Crystal record: Ba3Au4In2 (C2/m)

The starting structure is a calculated one from the Alexandria database (agm003339839).

We optimised the atoms and lattice with plane-wave r2SCAN in VASP, keeping the symmetry. For comparison we relaxed it with PBEsol (GPAW) and the machine-learned potential PET-OMAD-S.

Computing times, on virtual CPUs of a shared Intel Xeon server
Method | k-points | One run
r2SCAN (VASP) | 7×7×4 | not given
r2SCAN (GPAW) | 7×7×4 | 9.7 min on 8 CPUs
PBEsol (GPAW) | 7×7×4 | 2.8 min on 8 CPUs
PET-OMAD-S | n/a | under 1 s on 1 CPU
One run is the wall time to compute the 9-atom cell from scratch, at fixed geometry with those k-points, plus any analysis of its bands, orbitals and charges, which differs between methods.

The density of states is a broadened average over interpolated bands, and can be 20% or more from the value at the Fermi level itself. The k-mesh alone can make changes of about 3% in the density of states, so its trend here is hardly resolved.

Property | Method and value
Formation energy (eV/atom) | r2SCAN gives −0.731, PBEsol gives −0.627, PET-OMAD-S gives −0.603
Volume per atom (Å³) | r2SCAN gives 29.52, PBEsol gives 28.20, PET-OMAD-S gives 28.18
Bulk modulus (GPa) | PET-OMAD-S gives 46
Density of states at E_F (states/eV per atom) | r2SCAN gives 0.61, PBEsol gives 0.67

It has no band gap in r2SCAN. OFR2 in the program VASP has no result, as it failed a test of convergence.

At 0 K, PET-OMAD-S finds no imaginary vibration in a supercell of 36 atoms.

data_Ba3Au4In2
_symmetry_space_group_name_H-M 'C2/m'
_symmetry_Int_Tables_number 12
_cell_length_a 12.486
_cell_length_b 4.813
_cell_length_c 9.66
_cell_angle_alpha 90
_cell_angle_beta 113.74
_cell_angle_gamma 90
loop_
_atom_site_label
_atom_site_fract_x
_atom_site_fract_y
_atom_site_fract_z
In1 0.328 0 0.6643
Ba1 0 0 0
Ba2 0.3745 0 0.3056
Au1 0.1019 0 0.4145
Au2 0.7228 0 0.0682